Relaxed structures: PtTe2

In PtTe2, every Pt atom was replaced by Ni or Pd. Each began in the structure of PtTe2, and the atoms and the lattice relaxed within its symmetry.

NiTe2 (P-3m1), relaxed in LDA (Quantum ESPRESSO):
{"group": "P-3m1", "cell": {"a": 3.817, "c": 5.094}, "sites": [["Ni", "1a", 0, 0, 0], ["Te", "2d", "1/3", "2/3", 0.2546]]}

NiTe2 (P-3m1), relaxed in r2SCAN+rVV10 (VASP):
{"group": "P-3m1", "cell": {"a": 3.851, "c": 5.296}, "sites": [["Ni", "1a", 0, 0, 0], ["Te", "2d", "1/3", "2/3", 0.2461]]}

NiTe2 (P-3m1), held on the lattice of PtTe2, relaxed in rev-vdW-DF2 (VASP):
{"group": "P-3m1", "cell": {"a": 4.074, "c": 5.236}, "sites": [["Ni", "1a", 0, 0, 0], ["Te", "2d", "1/3", "2/3", 0.2403]]}

NiTe2 (P-3m1), held on the lattice of PtTe2, relaxed in LDA (Quantum ESPRESSO):
{"group": "P-3m1", "cell": {"a": 4.035, "c": 5.06}, "sites": [["Ni", "1a", 0, 0, 0], ["Te", "2d", "1/3", "2/3", 0.2427]]}

NiTe2 (P-3m1), held on the lattice of PtTe2, relaxed in r2SCAN+rVV10 (VASP):
{"group": "P-3m1", "cell": {"a": 4.047, "c": 5.303}, "sites": [["Ni", "1a", 0, 0, 0], ["Te", "2d", "1/3", "2/3", 0.236]]}
